AgAuGa2Te8 (P-1)

This crystal was modelled from AuInTe4 (C2/m) by replacing 50% of the Au by Ag in an ordered pattern, then replacing In by Ga.

How was it computed?
PBEsol: plane-wave DFT (our DFT code), gave the structure
PET-MAD-S 1.6: machine-learned potential, relaxed for itself
HISS: hybrid DFT (our DFT code), relaxed for itself

Computing times, on virtual CPUs of a shared AMD EPYC server
Method | k-points | One run
PBEsol (our DFT code) | 5×5×4 | 1.8 min on 1 CPU
r2SCAN (VASP) | 5×5×4 | not given
HISS (our DFT code) | 5×5×4 | 2.3 min on 8 CPUs
HSE06 (our DFT code) | 5×5×4 | 2.1 min on 8 CPUs
PET-MAD-S 1.6 | n/a | under 1 s on 1 CPU
One run is the wall time to compute the 12-atom cell from scratch, at fixed geometry with those k-points, plus any analysis of its bands, orbitals and charges, which differs between methods.

A machine-learned potential finds that this structure, once disturbed, distorts and gains at least 8 meV per atom. HISS is a doubly range-separated hybrid on PBE, with exact exchange only at middle range. The density of states is a broadened average over interpolated bands, and can be 20% or more from the value at the Fermi level itself. The k-mesh alone can make changes of about 3% in the density of states, so its trend here is hardly resolved. A review of the runs doubts the volume per atom, band gap and formation energy from HISS (our DFT code) and HSE06 (our DFT code), as this method may have relaxed the cell to another structure than the given one.

Where are the atoms?
{"space_group": "P-1 (No. 2)", "abc_angstrom": [6.647, 6.689, 8.286], "angles": [107.56, 107.68, 104.02], "sites": [["Ga", "1e", 0.5, 0.5, 0], ["Ga", "1h", 0.5, 0.5, 0.5], ["Te", "2i", 0.1868, 0.4725, 0.1662], ["Te", "2i", 0.1819, 0.4577, 0.6615], ["Te", "2i", 0.3311, 0.0219, 0.8508], ["Te", "2i", 0.312, 0.0231, 0.3415], ["Ag", "1a", 0, 0, 0], ["Au", "1b", 0, 0, 0.5]]}

What does the calculation predict?
Property | Method and value
Formation energy (eV/atom) | PBEsol gives −0.094, PET-MAD-S 1.6 gives −0.097
Volume per atom (Å³) | PBEsol gives 25.94, PET-MAD-S 1.6 gives 27.61, HISS gives 29.64
Bulk modulus (GPa) | PET-MAD-S 1.6 gives 36
Density of states within 0.4 eV of E_F (states/eV per atom) | PBEsol gives 0.51

It has no band gap in PBEsol, and the states at the Fermi level are mainly Te p.

What is known of its stability?
At 0 K, PET-MAD-S 1.6 finds a vibration that is very soft or unstable.